Relaxed structures: LuNi2B2C

A uniaxial stress strained LuNi2B2C along [001]. Positive strain is tensile. The atoms and the rest of the lattice relaxed, so that the only stress is the imposed one.

LuNi2B2C (I4/mmm), relaxed in r2SCAN (our DFT code):
{"group": "I4/mmm", "cell": {"a": 3.437, "c": 10.569}, "sites": [["B", "4e", 0, 0, 0.3593], ["C", "2b", 0, 0, 0.5], ["Lu", "2a", 0, 0, 0], ["Ni", "4d", 0, 0.5, 0.25]]}

LuNi2B2C (I4/mmm), relaxed in PBEsol (our DFT code):
{"group": "I4/mmm", "cell": {"a": 3.424, "c": 10.495}, "sites": [["B", "4e", 0, 0, 0.3582], ["C", "2b", 0, 0, 0.5], ["Lu", "2a", 0, 0, 0], ["Ni", "4d", 0, 0.5, 0.25]]}

LuNi2B2C (I4/mmm), relaxed in SCAN+rVV10 (VASP):
{"group": "I4/mmm", "cell": {"a": 3.423, "c": 10.498}, "sites": [["B", "4e", 0, 0, 0.3591], ["C", "2b", 0, 0, 0.5], ["Lu", "2a", 0, 0, 0], ["Ni", "4d", 0, 0.5, 0.25]]}

LuNi2B2C (I4/mmm), relaxed in SCAN (VASP):
{"group": "I4/mmm", "cell": {"a": 3.428, "c": 10.516}, "sites": [["B", "4e", 0, 0, 0.3592], ["C", "2b", 0, 0, 0.5], ["Lu", "2a", 0, 0, 0], ["Ni", "4d", 0, 0.5, 0.25]]}

LuNi2B2C (I4/mmm), relaxed in HSE06 (our DFT code):
{"group": "I4/mmm", "cell": {"a": 3.468, "c": 10.358}, "sites": [["B", "4e", 0, 0, 0.3564], ["C", "2b", 0, 0, 0.5], ["Lu", "2a", 0, 0, 0], ["Ni", "4d", 0, 0.5, 0.25]]}

LuNi2B2C (I4/mmm), relaxed in AM05 (SIESTA):
{"group": "I4/mmm", "cell": {"a": 3.417, "c": 10.537}, "sites": [["B", "4e", 0, 0, 0.3572], ["C", "2b", 0, 0, 0.5], ["Lu", "2a", 0, 0, 0], ["Ni", "4d", 0, 0.5, 0.25]]}

LuNi2B2C (I4/mmm), +0.5% uniaxial strain along [001], relaxed in r2SCAN (our DFT code):
{"group": "I4/mmm", "cell": {"a": 3.432, "c": 10.622}, "sites": [["B", "4e", 0, 0, 0.3598], ["C", "2b", 0, 0, 0.5], ["Lu", "2a", 0, 0, 0], ["Ni", "4d", 0, 0.5, 0.25]]}

LuNi2B2C (I4/mmm), +0.5% uniaxial strain along [001], relaxed in PBEsol (our DFT code):
{"group": "I4/mmm", "cell": {"a": 3.419, "c": 10.548}, "sites": [["B", "4e", 0, 0, 0.3587], ["C", "2b", 0, 0, 0.5], ["Lu", "2a", 0, 0, 0], ["Ni", "4d", 0, 0.5, 0.25]]}

LuNi2B2C (I4/mmm), +0.5% uniaxial strain along [001], relaxed in LDA (GPAW):
{"group": "I4/mmm", "cell": {"a": 3.39, "c": 10.428}, "sites": [["B", "4e", 0, 0, 0.3581], ["C", "2b", 0, 0, 0.5], ["Lu", "2a", 0, 0, 0], ["Ni", "4d", 0, 0.5, 0.25]]}

LuNi2B2C (I4/mmm), +0.5% uniaxial strain along [001], relaxed in SCAN+rVV10 (VASP):
{"group": "I4/mmm", "cell": {"a": 3.419, "c": 10.551}, "sites": [["B", "4e", 0, 0, 0.3595], ["C", "2b", 0, 0, 0.5], ["Lu", "2a", 0, 0, 0], ["Ni", "4d", 0, 0.5, 0.25]]}

LuNi2B2C (I4/mmm), +0.5% uniaxial strain along [001], relaxed in SCAN (VASP):
{"group": "I4/mmm", "cell": {"a": 3.423, "c": 10.568}, "sites": [["B", "4e", 0, 0, 0.3597], ["C", "2b", 0, 0, 0.5], ["Lu", "2a", 0, 0, 0], ["Ni", "4d", 0, 0.5, 0.25]]}

LuNi2B2C (I4/mmm), +0.5% uniaxial strain along [001], relaxed in HSE06 (our DFT code):
{"group": "I4/mmm", "cell": {"a": 3.462, "c": 10.41}, "sites": [["B", "4e", 0, 0, 0.357], ["C", "2b", 0, 0, 0.5], ["Lu", "2a", 0, 0, 0], ["Ni", "4d", 0, 0.5, 0.25]]}

LuNi2B2C (I4/mmm), +1% uniaxial strain along [001], relaxed in r2SCAN (our DFT code):
{"group": "I4/mmm", "cell": {"a": 3.428, "c": 10.675}, "sites": [["B", "4e", 0, 0, 0.3602], ["C", "2b", 0, 0, 0.5], ["Lu", "2a", 0, 0, 0], ["Ni", "4d", 0, 0.5, 0.25]]}

LuNi2B2C (I4/mmm), +1% uniaxial strain along [001], relaxed in PBEsol (our DFT code):
{"group": "I4/mmm", "cell": {"a": 3.414, "c": 10.6}, "sites": [["B", "4e", 0, 0, 0.3592], ["C", "2b", 0, 0, 0.5], ["Lu", "2a", 0, 0, 0], ["Ni", "4d", 0, 0.5, 0.25]]}

LuNi2B2C (I4/mmm), +1% uniaxial strain along [001], relaxed in LDA (GPAW):
{"group": "I4/mmm", "cell": {"a": 3.385, "c": 10.479}, "sites": [["B", "4e", 0, 0, 0.3586], ["C", "2b", 0, 0, 0.5], ["Lu", "2a", 0, 0, 0], ["Ni", "4d", 0, 0.5, 0.25]]}

LuNi2B2C (I4/mmm), +1% uniaxial strain along [001], relaxed in SCAN+rVV10 (VASP):
{"group": "I4/mmm", "cell": {"a": 3.414, "c": 10.603}, "sites": [["B", "4e", 0, 0, 0.36], ["C", "2b", 0, 0, 0.5], ["Lu", "2a", 0, 0, 0], ["Ni", "4d", 0, 0.5, 0.25]]}

LuNi2B2C (I4/mmm), +1% uniaxial strain along [001], relaxed in SCAN (VASP):
{"group": "I4/mmm", "cell": {"a": 3.419, "c": 10.621}, "sites": [["B", "4e", 0, 0, 0.3601], ["C", "2b", 0, 0, 0.5], ["Lu", "2a", 0, 0, 0], ["Ni", "4d", 0, 0.5, 0.25]]}

LuNi2B2C (I4/mmm), +1% uniaxial strain along [001], relaxed in HSE06 (our DFT code):
{"group": "I4/mmm", "cell": {"a": 3.457, "c": 10.462}, "sites": [["B", "4e", 0, 0, 0.3576], ["C", "2b", 0, 0, 0.5], ["Lu", "2a", 0, 0, 0], ["Ni", "4d", 0, 0.5, 0.25]]}

LuNi2B2C (I4/mmm), +1.5% uniaxial strain along [001], relaxed in r2SCAN (our DFT code):
{"group": "I4/mmm", "cell": {"a": 3.424, "c": 10.728}, "sites": [["B", "4e", 0, 0, 0.3606], ["C", "2b", 0, 0, 0.5], ["Lu", "2a", 0, 0, 0], ["Ni", "4d", 0, 0.5, 0.25]]}

LuNi2B2C (I4/mmm), +1.5% uniaxial strain along [001], relaxed in PBEsol (our DFT code):
{"group": "I4/mmm", "cell": {"a": 3.41, "c": 10.653}, "sites": [["B", "4e", 0, 0, 0.3596], ["C", "2b", 0, 0, 0.5], ["Lu", "2a", 0, 0, 0], ["Ni", "4d", 0, 0.5, 0.25]]}

LuNi2B2C (I4/mmm), +1.5% uniaxial strain along [001], relaxed in LDA (GPAW):
{"group": "I4/mmm", "cell": {"a": 3.38, "c": 10.531}, "sites": [["B", "4e", 0, 0, 0.359], ["C", "2b", 0, 0, 0.5], ["Lu", "2a", 0, 0, 0], ["Ni", "4d", 0, 0.5, 0.25]]}

LuNi2B2C (I4/mmm), +1.5% uniaxial strain along [001], relaxed in SCAN+rVV10 (VASP):
{"group": "I4/mmm", "cell": {"a": 3.411, "c": 10.655}, "sites": [["B", "4e", 0, 0, 0.3604], ["C", "2b", 0, 0, 0.5], ["Lu", "2a", 0, 0, 0], ["Ni", "4d", 0, 0.5, 0.25]]}

LuNi2B2C (I4/mmm), +1.5% uniaxial strain along [001], relaxed in SCAN (VASP):
{"group": "I4/mmm", "cell": {"a": 3.415, "c": 10.673}, "sites": [["B", "4e", 0, 0, 0.3606], ["C", "2b", 0, 0, 0.5], ["Lu", "2a", 0, 0, 0], ["Ni", "4d", 0, 0.5, 0.25]]}

LuNi2B2C (I4/mmm), +1.5% uniaxial strain along [001], relaxed in HSE06 (our DFT code):
{"group": "I4/mmm", "cell": {"a": 3.452, "c": 10.514}, "sites": [["B", "4e", 0, 0, 0.3581], ["C", "2b", 0, 0, 0.5], ["Lu", "2a", 0, 0, 0], ["Ni", "4d", 0, 0.5, 0.25]]}

LuNi2B2C (I4/mmm), +1.5% uniaxial strain along [001], relaxed in AM05 (SIESTA):
{"group": "I4/mmm", "cell": {"a": 3.404, "c": 10.695}, "sites": [["B", "4e", 0, 0, 0.3586], ["C", "2b", 0, 0, 0.5], ["Lu", "2a", 0, 0, 0], ["Ni", "4d", 0, 0.5, 0.25]]}

LuNi2B2C (I4/mmm), +1.5% uniaxial strain along [001], other dimensions held, relaxed in r2SCAN (our DFT code):
{"group": "I4/mmm", "cell": {"a": 3.437, "c": 10.728}, "sites": [["B", "4e", 0, 0, 0.3605], ["C", "2b", 0, 0, 0.5], ["Lu", "2a", 0, 0, 0], ["Ni", "4d", 0, 0.5, 0.25]]}

LuNi2B2C (I4/mmm), +1.5% uniaxial strain along [001], other dimensions held, relaxed in PBEsol (our DFT code):
{"group": "I4/mmm", "cell": {"a": 3.424, "c": 10.653}, "sites": [["B", "4e", 0, 0, 0.3595], ["C", "2b", 0, 0, 0.5], ["Lu", "2a", 0, 0, 0], ["Ni", "4d", 0, 0.5, 0.25]]}

LuNi2B2C (I4/mmm), +1.5% uniaxial strain along [001], other dimensions held, relaxed in LDA (GPAW):
{"group": "I4/mmm", "cell": {"a": 3.395, "c": 10.531}, "sites": [["B", "4e", 0, 0, 0.3589], ["C", "2b", 0, 0, 0.5], ["Lu", "2a", 0, 0, 0], ["Ni", "4d", 0, 0.5, 0.25]]}

LuNi2B2C (I4/mmm), +1.5% uniaxial strain along [001], other dimensions held, relaxed in SCAN+rVV10 (VASP):
{"group": "I4/mmm", "cell": {"a": 3.423, "c": 10.655}, "sites": [["B", "4e", 0, 0, 0.3603], ["C", "2b", 0, 0, 0.5], ["Lu", "2a", 0, 0, 0], ["Ni", "4d", 0, 0.5, 0.25]]}

LuNi2B2C (I4/mmm), +1.5% uniaxial strain along [001], other dimensions held, relaxed in SCAN (VASP):
{"group": "I4/mmm", "cell": {"a": 3.428, "c": 10.673}, "sites": [["B", "4e", 0, 0, 0.3605], ["C", "2b", 0, 0, 0.5], ["Lu", "2a", 0, 0, 0], ["Ni", "4d", 0, 0.5, 0.25]]}

LuNi2B2C (I4/mmm), +1.5% uniaxial strain along [001], other dimensions held, relaxed in HSE06 (our DFT code):
{"group": "I4/mmm", "cell": {"a": 3.468, "c": 10.514}, "sites": [["B", "4e", 0, 0, 0.3579], ["C", "2b", 0, 0, 0.5], ["Lu", "2a", 0, 0, 0], ["Ni", "4d", 0, 0.5, 0.25]]}
